Crystal record: CsNiMo2O8 (P-3)

The starting structure is that of CsFeMo2O8 (P-3), with Fe replaced by Ni.

VASP relaxed the atoms and the lattice in PBE+U, with PBE PAW potentials (O, Ni_pv, Mo_pv, Cs_sv), a 520 eV cutoff, Gaussian smearing of 0.05 eV, U = 6.2 eV on Ni d, U = 4.38 eV on Mo d and 5×5×3 k-points along the computed cell's own vectors. r2SCAN was run once at that geometry, with no U, from the same starting spins. The spins are collinear and spin–orbit coupling is left out, so no moment has an orbital part. An atom's moment is the part within a sphere round it, so the atoms' moments needn't add up to the cell's. In a test, such moments on V to Ni lay typically 0.2 to 0.4 μB from measured ordered moments. In a test, a search of spin orders like the one below ended with antiparallel spins for three in four known antiferromagnets, and with parallel ones for seven in eight ferromagnets.

Computing times, on virtual CPUs of a shared server
Method | k-points | Work | Runs | Total CPU time
PBE+U (VASP) | 5×5×3 | 1 cell of 12 atoms, relaxed | 21 | 17 h
r2SCAN (VASP) | 5×5×3 | 1 cell of 12 atoms, fixed geometry | 1 | 74 min
A total includes any relaxation, mostly from another method's geometry, and further runs for band edges, spin states, other properties or references, whose cells and meshes can differ.

In a metal, r2SCAN tends to overstate moments. The PBE+U formation energy is against the pure elements, each relaxed by the same method but with no U on Ni or Mo. It includes the fitted corrections of Wang et al. (2021) that the Materials Project uses: −0.687 eV for each O, −2.541 eV for each Ni and −3.202 eV for each Mo. In a test on known compounds, such values lay typically 0.05 eV per atom from measured enthalpies, and over 0.18 in one case of ten. It doesn't show whether the crystal is stable against other compounds.

The crystal is trigonal (P-3). Its 12-atom cell in extended XYZ format, in Å:
12
Lattice="5.6232 0 0 -2.8116 4.8698 0 0 0 8.4147" pbc="T T T"
O 0 3.247 3.409
O 2.812 1.623 5.006
O -0.415 1.582 1.171
O 1.648 3.72 1.171
O -1.234 4.438 1.171
O 3.226 3.287 7.244
O 1.163 1.15 7.244
O 4.045 0.432 7.244
Ni 0 0 0
Mo 0 3.247 1.674
Mo 2.812 1.623 6.741
Cs 0 0 4.207

Spin moments in μB, in the same order of atoms:
PBE+U: −0.04 −0.04 −0.10 −0.10 −0.10 −0.10 −0.10 −0.10 1.65 0.10 0.10 0.00
r2SCAN: 0.01 0.01 0.08 0.08 0.08 0.08 0.08 0.08 1.83 0.03 0.03 0.00

Property | Method and value
Net spin moment of the 12-atom cell | PBE+U gives 1.00 μB, r2SCAN gives 2.43 μB
Formation energy | PBE+U gives −1.869 eV/atom
Volume | PBE+U gives 19.20 Å³ per atom

In PBE+U the state given has parallel spins, and no gap or one of under 0.1 eV. Its spins started with sizes of 3 μB on Ni and 1 μB on Mo. The crystal was first relaxed from a start with parallel spins, and two other patterns of signs were then tried at that geometry. The first state is the one given. The nearest other had antiparallel spins that cancel, and lay within 1 meV per atom of Ni of it, above or below. So small a difference leaves the true order open. The relaxation kept the symmetry of the atoms and their starting spins. Any distortions of under 0.02 Å were then averaged out. r2SCAN reached another spin state than PBE+U did.